Crystal record: Pr2Mn3Sb4S12 (Cm)

The starting structure is Materials Project mp-1192303.

VASP relaxed the atoms and the lattice in PBE, with PBE PAW potentials (S, Mn_pv, Sb, Pr_3), a 520 eV cutoff, Gaussian smearing of 0.05 eV and 6×6×6 k-points along the computed cell's own vectors. The spins are collinear and spin–orbit coupling is left out, so no moment has an orbital part. An atom's moment is the part within a sphere round it, so the atoms' moments needn't add up to the cell's. In a test, such moments on V to Ni lay typically 0.2 to 0.4 μB from measured ordered moments. In a test, a search of spin orders like the one below ended with antiparallel spins for three in four known antiferromagnets, and with parallel ones for seven in eight ferromagnets.

Computing times, on virtual CPUs of a shared server
Method | k-points | Work | Runs | Total CPU time
PBE (VASP) | 6×6×6 | 1 cell of 21 atoms, relaxed | 8 | 26 h
A total includes any relaxation, mostly from another method's geometry, and further runs for band edges, spin states, other properties or references, whose cells and meshes can differ.

The relaxed crystal lies within 0.1 Å of the higher symmetry C2/m. In a test of crystals so near a higher symmetry, about one in twenty had stopped over 1 meV per atom short of its minimum. The 4f electrons of Pr are frozen in the core, as in Pr³⁺, so no computed moment includes theirs. By Hund's rules the free ion has 3.2 μB, from spin and orbit together, and a crystal's field can lower that. The PBE formation energy is against the pure elements, each relaxed by the same method. It includes the fitted corrections of Wang et al. (2021) that the Materials Project uses: −0.503 eV for each S. In a test on known compounds, such values lay typically 0.05 eV per atom from measured enthalpies, and over 0.18 in one case of ten. It doesn't show whether the crystal is stable against other compounds.

The crystal is monoclinic (Cm). Its 21-atom cell in fractional coordinates:
a, b, c = 3.907, 10.221, 12.221 Å; α, β, γ = 83.24°, 99.2°, 101.02°
S 0.9417 0.0813 0.8021
S 0.0587 0.9191 0.1984
S 0.4008 0.8234 0.9782
S 0.5998 0.1771 0.0224
S 0.1684 0.4408 0.8961
S 0.8326 0.5608 0.1044
S 0.5888 0.5268 0.6507
S 0.4113 0.4733 0.3494
S 0.7411 0.1913 0.2908
S 0.2589 0.8091 0.7087
S 0.6564 0.861 0.4519
S 0.3429 0.1389 0.5468
Mn 0.8005 0.9907 0.6103
Mn 0.1981 0.0081 0.3881
Mn 0.0001 0.9992 0.0011
Sb 0.8918 0.3356 0.4479
Sb 0.108 0.6638 0.5522
Sb 0.5394 0.2612 0.8176
Sb 0.4604 0.7382 0.1826
Pr 0.7599 0.6573 0.8626
Pr 0.2404 0.3431 0.1377

Spin moments in μB, without the 4f electrons of Pr, in the same order of atoms:
PBE: 0.02 0.01 0.05 0.04 0.01 0.00 −0.01 0.02 −0.03 0.03 −0.02 0.02 4.20 −4.17 4.26 0.02 −0.01 0.02 0.01 0.04 0.01

Property | Method and value
Net spin moment of the 21-atom cell, without the 4f electrons of Pr | PBE gives 5.00 μB
Formation energy | PBE gives −1.054 eV/atom
Volume | PBE gives 22.43 Å³ per atom

In PBE the state given has antiparallel spins that don't cancel, and a gap at the computed k-points. Its spins started with sizes of 5 μB on Mn. The crystal was first relaxed from a start with parallel spins, and two other patterns of signs were then tried at that geometry. The lower lay 35 meV per atom of Mn below the first state, so it was relaxed in its turn and is the one given. The first had parallel spins, with a net moment of 15.00 μB for this cell. An order that wasn't tried may lie lower. The relaxation kept the symmetry of the atoms and their starting spins. Any distortions of under 0.02 Å were then averaged out. The crystal started in the space group C2/m and ended in Cm. That change may belong to this one state at 0 K, and need not be seen in a sample.